Relaxed structures: CdAs2O6

One point defect at a time was put into CdAs2O6: As vacancy; As interstitial. The perfect cell has 27 atoms. Its lattice was held, and the atoms relaxed.

A neutral As vacancy in CdAs2O6 (P-31m), 27-atom cell, spin-polarized, relaxed in PBEsol (GPAW):
{"group": "R32", "cell": {"a": 8.455, "c": 14.621}, "sites": [["As", "6c", 0, 0, 0.1669], ["As", "9e", 0, 0.6789, 0.5], ["Cd", "9d", 0, 0.3338, 0], ["O", "18f", 0.0796, 0.8699, 0.762], ["O", "18f", 0.0856, 0.871, 0.424], ["O", "18f", 0.0882, 0.8786, 0.0965]]}

A neutral As interstitial in CdAs2O6 (P-31m), 27-atom cell, relaxed in PBEsol (GPAW):
{"group": "R3", "cell": {"a": 8.455, "c": 14.621}, "sites": [["As", "3a", 0, 0, 0.1201], ["As", "3a", 0, 0, 0.2804], ["As", "3a", 0, 0, 0.4992], ["As", "3a", 0, 0, 0.831], ["As", "9b", 0.0108, 0.337, 0.4998], ["Cd", "9b", 0.0104, 0.6934, 0.6669], ["O", "9b", 0.0714, 0.2019, 0.7576], ["O", "9b", 0.0785, 0.2232, 0.0786], ["O", "9b", 0.0946, 0.2101, 0.4291], ["O", "9b", 0.1848, 0.4122, 0.9119], ["O", "9b", 0.2057, 0.4586, 0.2365], ["O", "9b", 0.21, 0.1012, 0.8983]]}
